Crystal record: CdCuO2 (R3m)

This crystal was modelled from CdZnO2 (R3m; itself made from ZnO by substitution) by replacing Zn by Cu.

PBE: plane-wave DFT (VASP), gave the structure
MACE-MPA-0: machine-learned potential, relaxed for itself

Computing times, on virtual CPUs of a shared server
Method | k-points | One run
PBE (VASP) | 12×12×12 | 6.4 min on 2 CPUs
MACE-MPA-0 | n/a | under 1 s on 1 CPU
One run is the wall time to compute the 4-atom cell from scratch, at fixed geometry with those k-points, plus any analysis of its bands, orbitals and charges, which differs between methods.

The density of states is a broadened average over interpolated bands, and can be 20% or more from the value at the Fermi level itself. PBE often misses the gap of magnetic compounds like this one. The Fermi velocity is from interpolated bands, which at times puts it 10 to 20% too low. The spins were started parallel, and another order may lie lower.

data_CdCuO2
_symmetry_space_group_name_H-M 'R3m'
_symmetry_Int_Tables_number 160
_cell_length_a 3.407
_cell_length_b 3.407
_cell_length_c 16.98
_cell_angle_alpha 90
_cell_angle_beta 90
_cell_angle_gamma 120
loop_
_atom_site_label
_atom_site_fract_x
_atom_site_fract_y
_atom_site_fract_z
O1 0 0 0.6351
O2 0 0 0.1141
Cu1 0 0 0.9979
Cd1 0 0 0.503

Formation energy (eV/atom): PBE gives −0.620
Spin moment per atom (μB): PBE gives 0.13
Volume per atom (Å³): PBE gives 14.23, MACE-MPA-0 gives 14.24
Bulk modulus (GPa): MACE-MPA-0 gives 100
Density of states at E_F (states/eV per atom): PBE gives 0.81
Mean Fermi velocity (10⁵ m/s): PBE gives 1.8

It has no band gap in PBE, and the states at the Fermi level are mainly Cu d and O p.

At 0 K, MACE-MPA-0 finds no imaginary vibration in a supercell of 16 atoms.